Relaxed structures: MgZrNi4

In MgZrNi4, every Zr atom was replaced by Ti or Hf. Each began in the structure of MgZrNi4, and the atoms and the lattice relaxed within its symmetry.

MgZrNi4 (F-43m), relaxed in LDA (VASP):
{"group": "F-43m", "cell": {"a": 6.708}, "sites": [["Mg", "4a", 0, 0, 0], ["Ni", "16e", 0.1257, 0.1257, 0.6257], ["Zr", "4c", 0.25, 0.25, 0.25]]}

MgZrNi4 (F-43m), relaxed in BEEF-vdW (VASP):
{"group": "F-43m", "cell": {"a": 6.898}, "sites": [["Mg", "4a", 0, 0, 0], ["Ni", "16e", 0.1257, 0.1257, 0.6257], ["Zr", "4c", 0.25, 0.25, 0.25]]}

MgZrNi4 (F-43m), relaxed in revTPSS (VASP):
{"group": "F-43m", "cell": {"a": 6.779}, "sites": [["Mg", "4a", 0, 0, 0], ["Ni", "16e", 0.1257, 0.1257, 0.6257], ["Zr", "4c", 0.25, 0.25, 0.25]]}

MgZrNi4 (F-43m), relaxed in HSE06 (our DFT code):
{"group": "F-43m", "cell": {"a": 6.8}, "sites": [["Mg", "4a", 0, 0, 0], ["Ni", "16e", 0.1257, 0.1257, 0.6257], ["Zr", "4c", 0.25, 0.25, 0.25]]}

MgZrNi4 (F-43m), relaxed in HSEsol (our DFT code):
{"group": "F-43m", "cell": {"a": 6.735}, "sites": [["Mg", "4a", 0, 0, 0], ["Ni", "16e", 0.1257, 0.1257, 0.6257], ["Zr", "4c", 0.25, 0.25, 0.25]]}

MgTiNi4 (F-43m), relaxed in PBEsol (our DFT code):
{"group": "F-43m", "cell": {"a": 6.651}, "sites": [["Mg", "4a", 0, 0, 0], ["Ni", "16e", 0.1252, 0.1252, 0.6252], ["Ti", "4c", 0.25, 0.25, 0.25]]}

MgTiNi4 (F-43m), relaxed in LDA (VASP):
{"group": "F-43m", "cell": {"a": 6.581}, "sites": [["Mg", "4a", 0, 0, 0], ["Ni", "16e", 0.1252, 0.1252, 0.6252], ["Ti", "4c", 0.25, 0.25, 0.25]]}

MgTiNi4 (F-43m), relaxed in revTPSS (VASP):
{"group": "F-43m", "cell": {"a": 6.653}, "sites": [["Mg", "4a", 0, 0, 0], ["Ni", "16e", 0.1252, 0.1252, 0.6252], ["Ti", "4c", 0.25, 0.25, 0.25]]}

MgHfNi4 (F-43m), relaxed in PBEsol (our DFT code):
{"group": "F-43m", "cell": {"a": 6.755}, "sites": [["Hf", "4c", 0.25, 0.25, 0.25], ["Mg", "4a", 0, 0, 0], ["Ni", "16e", 0.1256, 0.1256, 0.6256]]}

MgHfNi4 (F-43m), relaxed in LDA (VASP):
{"group": "F-43m", "cell": {"a": 6.681}, "sites": [["Hf", "4c", 0.25, 0.25, 0.25], ["Mg", "4a", 0, 0, 0], ["Ni", "16e", 0.1256, 0.1256, 0.6256]]}

MgHfNi4 (F-43m), relaxed in BEEF-vdW (VASP):
{"group": "F-43m", "cell": {"a": 6.871}, "sites": [["Hf", "4c", 0.25, 0.25, 0.25], ["Mg", "4a", 0, 0, 0], ["Ni", "16e", 0.1255, 0.1255, 0.6255]]}

MgHfNi4 (F-43m), relaxed in revTPSS (VASP):
{"group": "F-43m", "cell": {"a": 6.749}, "sites": [["Hf", "4c", 0.25, 0.25, 0.25], ["Mg", "4a", 0, 0, 0], ["Ni", "16e", 0.1255, 0.1255, 0.6255]]}

MgHfNi4 (F-43m), relaxed in HSE06 (our DFT code):
{"group": "F-43m", "cell": {"a": 6.784}, "sites": [["Hf", "4c", 0.25, 0.25, 0.25], ["Mg", "4a", 0, 0, 0], ["Ni", "16e", 0.1256, 0.1256, 0.6256]]}

MgHfNi4 (F-43m), relaxed in HSEsol (our DFT code):
{"group": "F-43m", "cell": {"a": 6.718}, "sites": [["Hf", "4c", 0.25, 0.25, 0.25], ["Mg", "4a", 0, 0, 0], ["Ni", "16e", 0.1256, 0.1256, 0.6256]]}

MgTiNi4 (F-43m), held on the lattice of MgZrNi4, relaxed in r2SCAN (our DFT code):
{"group": "F-43m", "cell": {"a": 6.803}, "sites": [["Mg", "4a", 0, 0, 0], ["Ni", "16e", 0.1252, 0.1252, 0.6252], ["Ti", "4c", 0.25, 0.25, 0.25]]}

MgTiNi4 (F-43m), held on the lattice of MgZrNi4, relaxed in PBEsol (our DFT code):
{"group": "F-43m", "cell": {"a": 6.775}, "sites": [["Mg", "4a", 0, 0, 0], ["Ni", "16e", 0.1252, 0.1252, 0.6252], ["Ti", "4c", 0.25, 0.25, 0.25]]}

MgTiNi4 (F-43m), held on the lattice of MgZrNi4, relaxed in LDA (VASP):
{"group": "F-43m", "cell": {"a": 6.709}, "sites": [["Mg", "4a", 0, 0, 0], ["Ni", "16e", 0.1252, 0.1252, 0.6252], ["Ti", "4c", 0.25, 0.25, 0.25]]}

MgTiNi4 (F-43m), held on the lattice of MgZrNi4, relaxed in revTPSS (VASP):
{"group": "F-43m", "cell": {"a": 6.778}, "sites": [["Mg", "4a", 0, 0, 0], ["Ni", "16e", 0.1251, 0.1251, 0.6251], ["Ti", "4c", 0.25, 0.25, 0.25]]}
